Relaxed structures: GaP

In GaP, a fraction x of the Ga atoms was replaced by Al. Every composition used one cell of 8 atoms with 4 of these sites, and the atoms and the lattice relaxed.

GaP (F-43m), relaxed in SCAN (GPAW):
{"group": "F-43m", "cell": {"a": 5.474}, "sites": [["Ga", "4a", 0, 0, 0], ["P", "4d", 0.25, 0.25, 0.75]]}

GaP (F-43m), relaxed in PBEsol+D3(BJ) (SIESTA):
{"group": "F-43m", "cell": {"a": 5.428}, "sites": [["Ga", "4a", 0, 0, 0], ["P", "4d", 0.25, 0.25, 0.75]]}

AlGaP2 (P-4m2), relaxed in SCAN (GPAW):
{"group": "P-4m2", "cell": {"a": 3.872, "c": 5.468}, "sites": [["Al", "1a", 0, 0, 0], ["Ga", "1c", 0.5, 0.5, 0.5], ["P", "2g", 0, 0.5, 0.7517]]}

AlP (F-43m), relaxed in PBEsol+D3(BJ) (SIESTA):
{"group": "F-43m", "cell": {"a": 5.453}, "sites": [["Al", "4a", 0, 0, 0], ["P", "4d", 0.25, 0.25, 0.75]]}
